Relaxed structures: MnFePtNi

Biaxial strain was applied to MnFePtNi in the (001) plane. Positive strain is tensile. Indices refer to the conventional cell of the ordered crystal (Pmm2). The atoms and the rest of the lattice relaxed, so that the only stress is the imposed one.

MnFePtNi (Pmm2), -0.5% biaxial strain in the (001) plane, spin-polarized, relaxed in PBE (VASP):
{"group": "Pmm2", "cell": {"a": 2.714, "b": 3.567, "c": 5.421}, "sites": [["Fe", "1a", 0, 0, 0.9889], ["Mn", "1a", 0, 0, 0.5091], ["Ni", "1d", 0.5, 0.5, 0.7561], ["Pt", "1d", 0.5, 0.5, 0.2459]]}

MnFePtNi (Pmm2), -1% biaxial strain in the (001) plane, spin-polarized, relaxed in PBE (VASP):
{"group": "Pmm2", "cell": {"a": 2.701, "b": 3.549, "c": 5.449}, "sites": [["Fe", "1a", 0, 0, 0.9882], ["Mn", "1a", 0, 0, 0.5098], ["Ni", "1d", 0.5, 0.5, 0.7562], ["Pt", "1d", 0.5, 0.5, 0.2458]]}

MnFePtNi (Pmm2), -1.5% biaxial strain in the (001) plane, spin-polarized, relaxed in PBE (VASP):
{"group": "Pmm2", "cell": {"a": 2.687, "b": 3.531, "c": 5.477}, "sites": [["Fe", "1a", 0, 0, 0.9876], ["Mn", "1a", 0, 0, 0.5105], ["Ni", "1d", 0.5, 0.5, 0.7562], ["Pt", "1d", 0.5, 0.5, 0.2457]]}

MnFePtNi (Pmm2), -1.5% biaxial strain in the (001) plane, other dimensions held, spin-polarized, relaxed in PBE (VASP):
{"group": "Pmm2", "cell": {"a": 2.687, "b": 3.531, "c": 5.397}, "sites": [["Fe", "1a", 0, 0, 0.988], ["Mn", "1a", 0, 0, 0.5102], ["Ni", "1d", 0.5, 0.5, 0.7556], ["Pt", "1d", 0.5, 0.5, 0.2461]]}
